BaSr2SiO5 (Fmmm)

This crystal was built from Ba3SiO5 (I4/mcm) by replacing 66.7% of the Ba by Sr in an ordered pattern.

r2SCAN: meta-GGA DFT (our DFT code), gave the structure
HSE06: hybrid DFT (our DFT code), at the r2SCAN geometry
PBEsol: plane-wave DFT (our DFT code), relaxed for itself

Computing times, on virtual CPUs of a shared AMD EPYC server
Method | k-points | One run
r2SCAN (our DFT code) | 4×4×4 | 46 s on 1 CPU
PBEsol (our DFT code) | 4×4×4 | 34 s on 1 CPU
r2SCAN+D3(BJ) (our DFT code) | 4×4×4 | 20 s on 1 CPU
HSE06 (our DFT code) | 2×2×2 | 47 s on 1 CPU
HSE03 (VASP) | 2×2×2 | not given
One run is the wall time to compute the 18-atom cell from scratch, at fixed geometry with those k-points, plus any analysis of its bands, orbitals and charges, which differs between methods.

A machine-learned potential finds that this structure, once disturbed, distorts and gains at least 15 meV per atom.

The crystal is orthorhombic (Fmmm). Its primitive cell in extended XYZ format, in Å:
18
Lattice="-3.5517 3.5517 5.4939 3.5517 -3.5517 5.4939 3.4968 3.4968 -5.4939" pbc="T T T"
O 0 0 0
O 0 0 5.494
O 0.91 4.462 3.707
O 2.587 -0.965 1.787
O 2.607 0.889 3.74
O 0.889 2.607 1.754
O -0.965 2.587 3.707
O 4.462 0.91 1.787
O 4.441 -0.944 3.74
O -0.944 4.441 1.754
Si -0.027 3.524 2.742
Si 3.524 -0.027 2.752
Sr 0 0 2.747
Sr 0 0 8.241
Sr 1.257 4.809 0
Sr 2.24 -1.312 5.494
Ba 2.251 1.246 0
Ba 1.246 2.251 5.494

Property | r2SCAN | HSE06 | PBEsol
Band gap (eV) | 3.90 | 4.91 | 3.28
Formation energy (eV/atom) | −3.149 | n/a | −2.971
Volume per atom (Å³) | 15.16 | n/a | 14.85
Harmonic-mean electron mass (m_e) | 1.221 | n/a | n/a
Mean electronic permittivity | 3.37 | n/a | 3.68

In r2SCAN the valence edge is mainly O p. SG4 in the program VASP disagrees on the harmonic-mean electron mass, giving 0.407 m_e.

At 0 K, r2SCAN finds it unstable, with imaginary vibration at the zone centre (down to 47i cm⁻¹).